Relaxed structures: Sr2SiCN4

Biaxial strain was applied to Sr2SiCN4 in the (001) plane. Positive strain is tensile. Indices refer to the conventional cell of the ordered crystal (C2/m). The atoms and the rest of the lattice relaxed, so that the only stress is the imposed one.

Sr2SiCN4 (C2/m), -0.8% biaxial strain in the (001) plane, relaxed in PBEsol (VASP):
{"group": "C2/m", "cell": {"a": 11.209, "b": 3.955, "c": 6.701, "beta": 107.4}, "sites": [["C", "2b", 0, 0.5, 0], ["N", "4i", 0.1107, 0.5, 0.0001], ["N", "4i", 0.1484, 0, 0.5447], ["Si", "2c", 0, 0, 0.5], ["Sr", "4i", 0.2371, 0, 0.2374]]}

Sr2SiCN4 (C2/m), -0.8% biaxial strain in the (001) plane, relaxed in r2SCAN (VASP):
{"group": "C2/m", "cell": {"a": 11.214, "b": 3.983, "c": 6.795, "beta": 106.04}, "sites": [["C", "2b", 0, 0.5, 0], ["N", "4i", 0.1115, 0.5, 0.0082], ["N", "4i", 0.1468, 0, 0.5472], ["Si", "2c", 0, 0, 0.5], ["Sr", "4i", 0.238, 0, 0.2387]]}

Sr2SiCN4 (C2/m), -1.6% biaxial strain in the (001) plane, relaxed in PBEsol (VASP):
{"group": "C2/m", "cell": {"a": 11.121, "b": 3.923, "c": 6.772, "beta": 105.67}, "sites": [["C", "2b", 0, 0.5, 0], ["N", "4i", 0.1128, 0.5, 0.0083], ["N", "4i", 0.1488, 0, 0.5477], ["Si", "2c", 0, 0, 0.5], ["Sr", "4i", 0.2381, 0, 0.2382]]}

Sr2SiCN4 (C2/m), -1.6% biaxial strain in the (001) plane, relaxed in r2SCAN (VASP):
{"group": "C2/m", "cell": {"a": 11.129, "b": 3.951, "c": 6.855, "beta": 104.25}, "sites": [["C", "2b", 0, 0.5, 0], ["N", "4i", 0.1131, 0.5, 0.0165], ["N", "4i", 0.147, 0, 0.5507], ["Si", "2c", 0, 0, 0.5], ["Sr", "4i", 0.2391, 0, 0.2395]]}

Sr2SiCN4 (C2/m), -2.4% biaxial strain in the (001) plane, relaxed in PBEsol (VASP):
{"group": "C2/m", "cell": {"a": 11.043, "b": 3.891, "c": 6.831, "beta": 103.56}, "sites": [["C", "2b", 0, 0.5, 0], ["N", "4i", 0.1144, 0.5, 0.0188], ["N", "4i", 0.1488, 0, 0.5519], ["Si", "2c", 0, 0, 0.5], ["Sr", "4i", 0.2395, 0, 0.2392]]}

Sr2SiCN4 (C2/m), -2.4% biaxial strain in the (001) plane, relaxed in r2SCAN (VASP):
{"group": "C2/m", "cell": {"a": 11.057, "b": 3.918, "c": 6.897, "beta": 102.0}, "sites": [["C", "2b", 0, 0.5, 0], ["N", "4i", 0.114, 0.5, 0.0275], ["N", "4i", 0.1466, 0, 0.5557], ["Si", "2c", 0, 0, 0.5], ["Sr", "4i", 0.2408, 0, 0.2404]]}

Sr2SiCN4 (C2/m), -2.4% biaxial strain in the (001) plane, other dimensions held, relaxed in PBEsol (VASP):
{"group": "C2/m", "cell": {"a": 11.035, "b": 3.891, "c": 6.607, "beta": 108.27}, "sites": [["C", "2b", 0, 0.5, 0], ["N", "4i", 0.1091, 0.5, 0.9853], ["N", "4i", 0.1506, 0, 0.5453], ["Si", "2c", 0, 0, 0.5], ["Sr", "4i", 0.2335, 0, 0.2342]]}

Sr2SiCN4 (C2/m), -2.4% biaxial strain in the (001) plane, other dimensions held, relaxed in r2SCAN (VASP):
{"group": "C2/m", "cell": {"a": 11.039, "b": 3.918, "c": 6.713, "beta": 107.03}, "sites": [["C", "2b", 0, 0.5, 0], ["N", "4i", 0.1107, 0.5, 0.9949], ["N", "4i", 0.149, 0, 0.5467], ["Si", "2c", 0, 0, 0.5], ["Sr", "4i", 0.2349, 0, 0.236]]}
